Relaxed structures: SnGe3

One point defect at a time was put into SnGe3: Ge vacancy (next to 1 Ge and 3 Sn); Sn-on-Ge antisite (next to 1 Ge and 3 Sn); Ge vacancy (next to 3 Ge and 1 Sn). The perfect cell has 32 atoms. Its lattice was held, and the atoms relaxed.

SnGe3 (P63mc), relaxed in PBEsol (GPAW):
{"group": "P6_3mc", "cell": {"a": 4.166, "c": 13.683}, "sites": [["Ge", "2a", 0, 0, 0.0859], ["Ge", "2a", 0, 0, 0.4067], ["Ge", "2b", "1/3", "2/3", 0.3509], ["Sn", "2b", "1/3", "2/3", 0.1565]]}

SnGe3 (P63mc), relaxed in PBEsol+D3(BJ) (VASP):
{"group": "P6_3mc", "cell": {"a": 4.14, "c": 13.609}, "sites": [["Ge", "2a", 0, 0, 0.0857], ["Ge", "2a", 0, 0, 0.4065], ["Ge", "2b", "1/3", "2/3", 0.851], ["Sn", "2b", "1/3", "2/3", 0.6567]]}

A neutral Ge vacancy (next to 1 Ge and 3 Sn) in SnGe3 (P63mc), 32-atom cell, relaxed in PBEsol (GPAW):
{"group": "P3m1", "cell": {"a": 8.332, "c": 13.683}, "sites": [["Ge", "1a", 0, 0, 0.0922], ["Ge", "1a", 0, 0, 0.5642], ["Ge", "1a", 0, 0, 0.9127], ["Ge", "1b", "1/3", "2/3", 0.6474], ["Ge", "1c", "2/3", "1/3", 0.1556], ["Ge", "3d", 0.0113, 0.5056, 0.4107], ["Ge", "3d", 0.1649, 0.3297, 0.1555], ["Ge", "3d", 0.3254, 0.1627, 0.642], ["Ge", "3d", 0.5004, 0.0008, 0.0978], ["Ge", "3d", 0.5005, 0.001, 0.9163], ["Ge", "3d", 0.501, 0.002, 0.5909], ["Sn", "1b", "1/3", "2/3", 0.8426], ["Sn", "1c", "2/3", "1/3", 0.3517], ["Sn", "3d", 0.1404, 0.2809, 0.3539], ["Sn", "3d", 0.3329, 0.1665, 0.8393]]}

A neutral Sn-on-Ge antisite (next to 1 Ge and 3 Sn) in SnGe3 (P63mc), 32-atom cell, relaxed in PBEsol (GPAW):
{"group": "P3m1", "cell": {"a": 8.332, "c": 13.683}, "sites": [["Ge", "1a", 0, 0, 0.0933], ["Ge", "1a", 0, 0, 0.6042], ["Ge", "1a", 0, 0, 0.9139], ["Ge", "1b", "1/3", "2/3", 0.6492], ["Ge", "1c", "2/3", "1/3", 0.1481], ["Ge", "3d", 0.0005, 0.5002, 0.5935], ["Ge", "3d", 0.0005, 0.5002, 0.9139], ["Ge", "3d", 0.1676, 0.3352, 0.1468], ["Ge", "3d", 0.3361, 0.168, 0.6515], ["Ge", "3d", 0.5001, 0.0001, 0.0921], ["Ge", "3d", 0.5004, 0.0007, 0.4142], ["Sn", "1a", 0, 0, 0.4161], ["Sn", "1b", "1/3", "2/3", 0.8434], ["Sn", "1c", "2/3", "1/3", 0.3425], ["Sn", "3d", 0.1727, 0.3453, 0.3395], ["Sn", "3d", 0.3347, 0.1673, 0.8449]]}

A neutral Ge vacancy (next to 3 Ge and 1 Sn) in SnGe3 (P63mc), 32-atom cell, relaxed in PBEsol (GPAW):
{"group": "P3m1", "cell": {"a": 8.332, "c": 13.683}, "sites": [["Ge", "1b", "1/3", "2/3", 0.1415], ["Ge", "1c", "2/3", "1/3", 0.0965], ["Ge", "1c", "2/3", "1/3", 0.422], ["Ge", "1c", "2/3", "1/3", 0.6025], ["Ge", "1c", "2/3", "1/3", 0.9161], ["Ge", "3d", 0.0004, 0.5002, 0.6621], ["Ge", "3d", 0.1286, 0.2572, 0.9039], ["Ge", "3d", 0.1631, 0.3261, 0.0871], ["Ge", "3d", 0.1668, 0.3336, 0.4251], ["Ge", "3d", 0.1693, 0.3387, 0.6065], ["Ge", "3d", 0.3313, 0.1656, 0.1525], ["Sn", "1a", 0, 0, 0.6963], ["Sn", "1b", "1/3", "2/3", 0.3439], ["Sn", "3d", 0.016, 0.508, 0.8583], ["Sn", "3d", 0.3316, 0.1658, 0.3486]]}

A neutral Ge vacancy (next to 3 Ge and 1 Sn) in SnGe3 (P63mc), 32-atom cell, relaxed in PBEsol+D3(BJ) (VASP):
{"group": "P3m1", "cell": {"a": 8.28, "c": 13.609}, "sites": [["Ge", "1b", "1/3", "2/3", 0.1421], ["Ge", "1c", "2/3", "1/3", 0.0964], ["Ge", "1c", "2/3", "1/3", 0.4226], ["Ge", "1c", "2/3", "1/3", 0.6029], ["Ge", "1c", "2/3", "1/3", 0.9157], ["Ge", "3d", 0.1309, 0.2617, 0.9054], ["Ge", "3d", 0.1633, 0.3267, 0.0886], ["Ge", "3d", 0.1672, 0.3344, 0.4245], ["Ge", "3d", 0.1713, 0.3425, 0.6053], ["Ge", "3d", 0.332, 0.166, 0.1531], ["Ge", "3d", 0.5001, 0.0002, 0.6627], ["Sn", "1a", 0, 0, 0.6874], ["Sn", "1b", "1/3", "2/3", 0.3426], ["Sn", "3d", 0.0163, 0.5081, 0.8589], ["Sn", "3d", 0.332, 0.166, 0.3486]]}
